Relaxed structures from a DFT study of B on N's site in Si3N4 (P31c)

They can include metastable forms and reference structures, such as a clean host or a free molecule. Learned potentials proposed many of the starting structures, and made any amorphous part.

A periodic cell (BN47Si36, charge -2), relaxed in DD-RSH-CAM:
84
Lattice="3.8763 -6.7139 5.6197 -7.7525 0 5.6197 -3.8763 -6.7139 -5.6197" pbc="T T T"
B -3.876 -6.716 -3.941
N -2.561 -8.924 -2.565
N -6.444 -6.747 -2.564
N -2.619 -4.471 -2.566
N -5.012 -9.345 -1.296
N -1.03 -6.385 -1.297
N -5.583 -4.415 -1.296
N -1.666 -11.141 -1.24
Si -3.536 -8.401 -1.235
N -8.812 -6.414 -1.241
Si -5.505 -6.165 -1.234
Si -2.584 -5.577 -1.236
N -1.144 -2.588 -1.239
N -3.875 -6.714 -1.09
Si -1.343 -9.947 -0.007
Si -6.146 -9.606 -0.012
Si -7.941 -7.291 -0.007
Si -0.235 -7.236 -0.012
Si -5.244 -3.3 -0.013
Si -2.341 -2.906 -0.008
N -2.627 -8.792 0.183
N -6.299 -6.756 0.184
N -2.7 -4.595 0.184
N -1.153 -10.646 1.547
N -5.551 -9.031 1.529
N -8.639 -7.108 1.548
N -1.03 -7.007 1.528
N -5.043 -4.105 1.527
N -1.832 -2.393 1.547
Si -2.562 -7.835 1.622
Si -5.502 -7.29 1.621
Si -3.56 -5.018 1.622
Si 0.299 -11.66 1.657
Si -10.243 -7.856 1.658
N -3.874 -6.715 1.666
Si -1.68 -0.628 1.657
N -3.885 -11.19 2.52
N -7.745 -4.467 2.521
N 0.007 -4.485 2.519
Si -4.151 -12.879 2.837
Si -2.309 -10.523 2.796
Si -5.223 -10.152 2.817
Si -7.956 -6.165 2.797
Si -0.223 -6.164 2.817
Si 1.602 -3.871 2.837
Si -6.176 -3.827 2.816
Si -1.359 -3.455 2.797
Si -9.075 -3.393 2.839
N -6.483 -11.328 3.031
N -2.702 -8.841 3.015
N -6.304 -6.666 3.015
N 1.426 -6.667 3.031
N -2.619 -4.635 3.015
N -6.567 -2.148 3.032
N -5.045 -9.292 4.327
N -1.056 -6.439 4.326
N -5.522 -4.411 4.327
Si -3.566 -8.408 4.443
Si -5.496 -6.135 4.443
Si -2.562 -5.601 4.444
Si -6.458 -12.291 4.509
N -3.875 -6.714 4.466
Si 2.247 -6.163 4.509
Si -7.412 -1.686 4.51
N -0.041 -8.974 5.289
N -7.749 -8.905 5.289
N -3.834 -2.264 5.289
Si -6.18 -9.544 5.618
Si -0.271 -7.295 5.619
Si -5.173 -3.302 5.618
N -6.536 -11.194 5.821
N -2.639 -8.84 5.827
N 1.335 -6.777 5.82
N -6.334 -6.722 5.826
N -2.652 -4.58 5.827
N -6.424 -2.17 5.821
N -5.541 -8.99 7.155
N -1.073 -7.02 7.154
N -3.876 -6.715 7.24
N -5.011 -4.135 7.154
Si -2.584 -7.855 7.265
Si -5.509 -7.263 7.264
Si -3.533 -5.026 7.264
N -3.874 -6.713 9.994

A periodic cell (BN47Si36, charge +1, atomic moments summing to 0.7 μB), relaxed in r2SCAN:
84
Lattice="3.8763 -6.7139 5.6197 -7.7525 0 5.6197 -3.8763 -6.7139 -5.6197" pbc="T T T"
B -3.924 -6.751 -3.271
N -2.568 -8.912 -2.574
N -2.604 -4.456 -2.558
N -6.499 -6.752 -2.545
N -3.888 -6.71 -1.624
N -1.699 -11.135 -1.263
N -5.031 -9.354 -1.314
N -8.823 -6.393 -1.255
N -1.017 -6.393 -1.314
N -5.594 -4.4 -1.31
Si -3.552 -8.479 -1.231
Si -5.59 -6.12 -1.237
Si -2.515 -5.544 -1.236
N -1.142 -2.595 -1.247
Si -7.935 -7.272 -0.05
Si -1.353 -9.96 -0.04
Si -6.17 -9.618 -0.017
Si -0.218 -7.243 -0.013
Si -5.257 -3.278 -0.014
Si -2.351 -2.911 -0.038
N -2.64 -8.787 0.177
N -6.284 -6.744 0.182
N -2.714 -4.614 0.173
N -1.164 -10.738 1.524
N -5.575 -9.03 1.518
N -8.65 -7.042 1.521
N -1.025 -7.022 1.52
N -3.879 -6.716 1.532
N -5.038 -4.08 1.525
N -1.815 -2.4 1.528
Si -2.558 -7.824 1.62
Si -5.501 -7.301 1.623
Si -3.58 -5.015 1.62
Si 0.345 -11.587 1.691
Si -10.14 -7.864 1.689
Si -1.769 -0.679 1.723
N -3.904 -11.182 2.479
N -0.005 -4.494 2.479
N -7.732 -4.449 2.493
Si -4.2 -12.857 2.807
Si -2.343 -10.512 2.788
Si -5.25 -10.144 2.808
Si -0.225 -6.18 2.812
Si -7.915 -6.136 2.792
Si 1.583 -3.895 2.797
Si -6.163 -3.799 2.817
Si -1.379 -3.492 2.782
Si -9.042 -3.368 2.815
N -6.517 -11.318 3.046
N -2.693 -8.831 3.007
N -6.289 -6.672 3.016
N -2.644 -4.645 3.013
N 1.425 -6.686 3.05
N -6.561 -2.117 3.052
N -5.05 -9.32 4.331
N -1.032 -6.417 4.338
N -5.556 -4.387 4.343
Si -3.577 -8.412 4.445
N -3.878 -6.715 4.449
Si -6.459 -12.284 4.495
Si 2.222 -6.152 4.511
Si -5.495 -6.119 4.454
Si -2.559 -5.606 4.451
Si -7.426 -1.685 4.507
N -0.037 -8.961 5.268
N -7.751 -8.931 5.288
N -3.857 -2.246 5.272
Si -6.174 -9.568 5.62
Si -0.253 -7.278 5.621
Si -5.203 -3.276 5.618
N -2.661 -8.84 5.836
N -6.333 -6.713 5.835
N -2.658 -4.586 5.834
N -6.539 -11.255 5.864
N 1.388 -6.763 5.878
N -6.468 -2.095 5.871
N -5.549 -8.992 7.145
N -1.08 -7.017 7.138
N -5.021 -4.109 7.143
Si -2.592 -7.846 7.263
Si -5.514 -7.264 7.269
N -3.885 -6.707 7.297
Si -3.55 -5.017 7.264
N -3.889 -6.702 10.229
